Monoclinic Fe7Pt4Ni3 from first principles

This crystal was built from Fe7Co4Ni3 (Pm; itself made from CoFe by substitution) by replacing Co by Pt.

How was it computed?
Our DFT code relaxed the cell in PBEsol, with our DFT code's soft PAW datasets, plane waves to 420 eV, Gaussian smearing of 0.1 eV. That geometry also served for TPSS (VASP).

Computing times, on virtual CPUs of a shared Intel Xeon (Granite Rapids) server
Method | k-points | One run
PBEsol (our DFT code) | 6×9×4 | 2 min on 16 CPUs
TPSS (VASP) | 6×9×4 | not given
One run is the wall time to compute the 14-atom cell from scratch, at fixed geometry with those k-points, plus any analysis of its bands, orbitals and charges, which differs between methods.

The density of states is a broadened average over interpolated bands, and can be 20% or more from the value at the Fermi level itself. The spins were started parallel, and another order may lie lower.

Where are the atoms?
data_Fe7Pt4Ni3
_symmetry_space_group_name_H-M 'Pm'
_symmetry_Int_Tables_number 6
_cell_length_a 5.805
_cell_length_b 3.666
_cell_length_c 8.201
_cell_angle_alpha 90
_cell_angle_beta 98.24
_cell_angle_gamma 90
loop_
_atom_site_label
_atom_site_fract_x
_atom_site_fract_y
_atom_site_fract_z
Fe1 0.0019 0 0.9876
Fe2 0.8632 0 0.2931
Fe3 0.7301 0 0.5796
Fe4 0.5699 0 0.8551
Fe5 0.4222 0 0.1336
Fe6 0.2767 0 0.4337
Fe7 0.1359 0 0.7173
Pt1 0.7081 0.5 0.0602
Pt2 0.5813 0.5 0.3614
Pt3 0.427 0.5 0.6503
Pt4 0.1416 0.5 0.2137
Ni1 0.2748 0.5 0.9258
Ni2 0.0029 0.5 0.5068
Ni3 0.8644 0.5 0.7818

What does the calculation predict?
Formation energy (eV/atom): PBEsol gives −0.138
Spin moment per atom (μB): PBEsol gives 1.61, TPSS gives 1.62
Volume per atom (Å³): PBEsol gives 12.34
Density of states within 0.4 eV of E_F (states/eV per atom): PBEsol gives 0.77, TPSS gives 0.69

It has no band gap in PBEsol. The machine-learned potential PET-OMat-S has no result, as it relaxes the parent to another structure.